Relaxed structures: TaCr2

In TaCr2, one Cr atom in 16 was replaced by Cd or Pb. All runs used one cell of 24 atoms, in which the atoms and the lattice relaxed.

TaCr2 (Fd-3m), relaxed in MS-PBEl (VASP):
{"group": "Fd-3m", "origin": 2, "cell": {"a": 6.864}, "sites": [["Cr", "16d", 0, 0, 0.5], ["Ta", "8a", 0.125, 0.125, 0.125]]}

Cd substituting for Cr in TaCr2 (Fd-3m), 1 in 16, relaxed in r2SCAN (VASP):
{"group": "R-3m", "cell": {"a": 9.727, "c": 12.224}, "sites": [["Cd", "3b", 0, 0, 0.5], ["Cr", "9d", 0, 0.5, 0.5], ["Cr", "18f", 0, 0.2496, 0], ["Cr", "18h", 0.0871, 0.1743, 0.676], ["Ta", "6c", 0, 0, 0.1216], ["Ta", "18h", 0.0056, 0.5028, 0.8757]]}

Cd substituting for Cr in TaCr2 (Fd-3m), 1 in 16, relaxed in PBEsol (GPAW):
{"group": "R-3m", "cell": {"a": 9.695, "c": 12.168}, "sites": [["Cd", "3b", 0, 0, 0.5], ["Cr", "9d", 0, 0.5, 0.5], ["Cr", "18f", 0, 0.25, 0], ["Cr", "18h", 0.0864, 0.1727, 0.6754], ["Ta", "6c", 0, 0, 0.1216], ["Ta", "18h", 0.0051, 0.5025, 0.8757]]}

Cd substituting for Cr in TaCr2 (Fd-3m), 1 in 16, relaxed in MS-PBEl (VASP):
{"group": "R-3m", "cell": {"a": 9.688, "c": 12.223}, "sites": [["Cd", "3b", 0, 0, 0.5], ["Cr", "9d", 0, 0.5, 0.5], ["Cr", "18f", 0, 0.2496, 0], ["Cr", "18h", 0.0875, 0.1749, 0.6758], ["Ta", "6c", 0, 0, 0.1215], ["Ta", "18h", 0.0058, 0.5029, 0.8759]]}

Pb substituting for Cr in TaCr2 (Fd-3m), 1 in 16, relaxed in r2SCAN (VASP):
{"group": "R-3m", "cell": {"a": 9.793, "c": 12.202}, "sites": [["Cr", "9d", 0, 0.5, 0.5], ["Cr", "18f", 0, 0.2483, 0], ["Cr", "18h", 0.0889, 0.1779, 0.6779], ["Pb", "3b", 0, 0, 0.5], ["Ta", "6c", 0, 0, 0.1216], ["Ta", "18h", 0.0083, 0.5041, 0.8758]]}

Pb substituting for Cr in TaCr2 (Fd-3m), 1 in 16, relaxed in PBEsol (GPAW):
{"group": "R-3m", "cell": {"a": 9.759, "c": 12.15}, "sites": [["Cr", "9d", 0, 0.5, 0.5], ["Cr", "18f", 0, 0.2487, 0], ["Cr", "18h", 0.088, 0.176, 0.6775], ["Pb", "3b", 0, 0, 0.5], ["Ta", "6c", 0, 0, 0.1216], ["Ta", "18h", 0.0078, 0.5039, 0.8759]]}

Pb substituting for Cr in TaCr2 (Fd-3m), 1 in 16, relaxed in MS-PBEl (VASP):
{"group": "R-3m", "cell": {"a": 9.756, "c": 12.197}, "sites": [["Cr", "9d", 0, 0.5, 0.5], ["Cr", "18f", 0, 0.2483, 0], ["Cr", "18h", 0.0892, 0.1783, 0.6777], ["Pb", "3b", 0, 0, 0.5], ["Ta", "6c", 0, 0, 0.1214], ["Ta", "18h", 0.0087, 0.5044, 0.8759]]}
